Computed properties of In3Ga3SbAs5 (Pmm2)

This crystal was modelled from In3Ga3PAs5 (Pmm2; itself made from InGaAs2 by substitution) by replacing P by Sb.

Structure relaxed by r2SCAN in our DFT code. Relaxed separately: the hybrid HSE06 (our DFT code) and PBEsol (our DFT code).

Computing times, on virtual CPUs of a shared AMD EPYC server
Method | k-points | One run
r2SCAN (our DFT code) | 8×3×6 | 1.8 min on 2 CPUs
r2SCAN (VASP) | 8×3×6 | not given
PBEsol (our DFT code) | 8×3×6 | 2.1 min on 1 CPU
r2SCAN+SOC (our DFT code) | 8×3×6 | 98 s on 4 CPUs
mTASK (VASP) | 8×3×6 | not given
HSE06 (our DFT code) | 8×3×6 | 93 s on 8 CPUs
HISS+SOC (our DFT code) | 8×3×6 | 9.1 min on 16 CPUs
One run is the wall time to compute the 12-atom cell from scratch, at fixed geometry with those k-points, plus any analysis of its bands, orbitals and charges, which differs between methods.

Spin-orbit coupling is left out of the properties listed below, though the crystal holds Sb. The hardness isn't simulated, but is estimated as 0.151 times the shear modulus, by Teter's empirical rule. In tests on known covalent crystals, that was typically within 20% of the measured hardness, and at times 50% off. It leaves out the hardening of real samples by alloying, dopants and other defects.

Band gap (eV): r2SCAN gives 0.05, HSE06 gives 0.35, PBEsol gives 0.00
Formation energy (eV/atom): r2SCAN gives −0.359, HSE06 gives −0.349, PBEsol gives −0.199
Volume per atom (Å³): r2SCAN gives 26.55, HSE06 gives 26.62, PBEsol gives 26.31
Bulk modulus (GPa): PBEsol gives 58
Vickers hardness estimate (GPa): PBEsol gives 4.6

The r2SCAN gap is so narrow that the bands may be crossed or inverted. The hybrid HISS+SOC in our DFT code disagrees on the band gap, giving 0.66 eV. The tight-binding model GFN1-xTB has no result, as it failed a test of convergence.

At 0 K, r2SCAN finds no imaginary vibration at the zone centre.

The crystal is orthorhombic (Pmm2). Its primitive cell in extended XYZ format, in Å:
12
Lattice="4.2142 0 0 0 12.6134 0 0 0 5.9944" pbc="T T T"
Sb 0 6.307 1.391
Ga 2.107 2.072 0.025
Ga 2.107 6.307 5.845
Ga 2.107 10.541 0.025
As 2.107 0 4.617
As 0 2.045 1.376
As 2.107 4.133 4.607
As 2.107 8.481 4.607
As 0 10.568 1.376
In 0 0 3.024
In 0 4.067 3.038
In 0 8.546 3.038